Computed properties of TaCo2Ag (P4/mmm)

The starting structure is that of TaCo3 (Pm-3m), with 1/3 of the Co replaced by Ag in one ordered arrangement.

The geometry is from PBE (Quantum ESPRESSO, 70 Ry cutoff) under symmetry constraints. Values from the machine-learned potential MACE-MPA-0 follow a separate relaxation.

Computing times, on virtual CPUs of a shared server
Method | k-points | One run
PBE (Quantum ESPRESSO) | 9×9×11 | 41 s on 8 CPUs
SCAN (VASP) | 9×9×11 | not given
MACE-MPA-0 | n/a | under 1 s on 1 CPU
One run is the wall time to compute the 4-atom cell from scratch, at fixed geometry with those k-points, plus any analysis of its bands, orbitals and charges, which differs between methods.

The density of states is a broadened average over interpolated bands, and can be 20% or more from the value at the Fermi level itself. The properties listed below are for a state with no moment on Co.

The crystal is tetragonal (P4/mmm). Its primitive cell in extended XYZ format, in Å:
4
Lattice="4.0211 0 0 0 4.0211 0 0 0 3.3806" pbc="T T T"
Co 0 2.011 1.69
Co 2.011 0 1.69
Ag 2.011 2.011 0
Ta 0 0 0

Formation energy (eV/atom): PBE gives 0.087, MACE-MPA-0 gives 0.141
Bulk modulus (GPa): MACE-MPA-0 gives 209
Density of states within 0.4 eV of E_F (states/eV per atom): PBE gives 0.40
Shear modulus (GPa): MACE-MPA-0 gives 81

At 0 K, PBE in the program VASP finds no imaginary vibration at the zone centre. In PBE it is unstable against its elements.